Relaxed structures: MgZnO2

One point defect at a time was put into MgZnO2: O vacancy; Mg vacancy; H interstitial. The perfect cell has 32 atoms. Its lattice was held, and the atoms relaxed.

A neutral H interstitial in MgZnO2 (P-4m2), 32-atom cell, relaxed in PBEsol (Quantum ESPRESSO):
33
Lattice="6.4964 0 4.4804 0 6.4964 4.4804 -6.4964 0 4.4804" pbc="T T T"
O -1.595 0.045 1.163
O 1.595 0.045 1.163
H 0 0.781 2.577
O 0 1.463 3.317
O -3.311 1.669 3.45
O 3.311 1.669 3.45
O 0 4.874 3.386
Mg 0 3.239 4.443
Mg -3.26 0.023 4.517
Mg 3.26 0.023 4.517
O -1.653 0.041 5.639
O 1.653 0.041 5.639
O -1.6 3.263 5.568
O 1.6 3.263 5.568
Zn -4.601 1.703 6.643
Zn 4.601 1.703 6.643
Zn -1.587 1.675 6.748
Zn 1.587 1.675 6.748
Zn -1.608 4.872 6.739
Zn 1.608 4.872 6.739
Zn -4.849 4.918 6.77
Zn 4.849 4.918 6.77
O 0 1.647 7.899
O -3.226 4.919 7.875
O 0 4.891 7.895
O 3.226 4.919 7.875
Mg 0 0.007 8.962
Mg -3.25 3.318 8.983
Mg 0 3.26 9.002
Mg 3.25 3.318 8.983
Mg 0 6.404 9.127
O -1.632 3.308 10.098
O 1.632 3.308 10.098
